Crystal record: SnGeS2Se2 (P21/m)

The starting structure is that of SnSe2 (P-3m1), with 1/2 of the Sn replaced by Ge and 1/2 of the Se replaced by S in one ordered arrangement.

Method
PBE+D3(BJ): plane-wave DFT (our DFT code), gave the structure
HSE06: hybrid DFT (our DFT code), at the PBE+D3(BJ) geometry
r2SCAN: meta-GGA DFT (VASP), at the PBE+D3(BJ) geometry

Computing times, on virtual CPUs of a shared Intel Xeon (Granite Rapids) server
Method | k-points | One run
PBE+D3(BJ) (our DFT code) | 5×8×3 | 2.7 min on 1 CPU
r2SCAN (VASP) | 5×8×3 | not given
HSE06 (our DFT code) | 3×5×2 | 2.6 min on 4 CPUs
One run is the wall time to compute the 12-atom cell from scratch, at fixed geometry with those k-points, plus any analysis of its bands, orbitals and charges, which differs between methods.

The HSE06 k-mesh misses a band edge, which was reached by a step of 0.15 eV along the PBE+D3(BJ) bands. The formation energy's elemental references include the S8 molecule.

Structure
data_SnGeS2Se2
_symmetry_space_group_name_H-M 'P21/m'
_symmetry_Int_Tables_number 11
_cell_length_a 6.305
_cell_length_b 3.639
_cell_length_c 11.738
_cell_angle_alpha 90
_cell_angle_beta 90.42
_cell_angle_gamma 90
loop_
_atom_site_label
_atom_site_fract_x
_atom_site_fract_y
_atom_site_fract_z
S1 0.4331 0.25 0.6178
S2 0.1012 0.25 0.3795
Ge1 0.2517 0.75 0.2585
Se1 0.4054 0.25 0.127
Se2 0.0708 0.25 0.8736
Sn1 0.751 0.25 0.2625

Properties
Property | Method and value
Band gap (eV) | PBE+D3(BJ) gives 0.37, HSE06 gives 1.00, r2SCAN gives 0.62
Formation energy (eV/atom) | PBE+D3(BJ) gives −0.322
Volume per atom (Å³) | PBE+D3(BJ) gives 22.44
Bulk modulus (GPa) | PBE+D3(BJ) gives 37

In PBE+D3(BJ) the gap is nearly direct; the valence edge is mainly Se p; the conduction edge is mainly Se p, S p and Ge s.

Stability
At 0 K, PBE+D3(BJ) finds no imaginary vibration at the zone centre.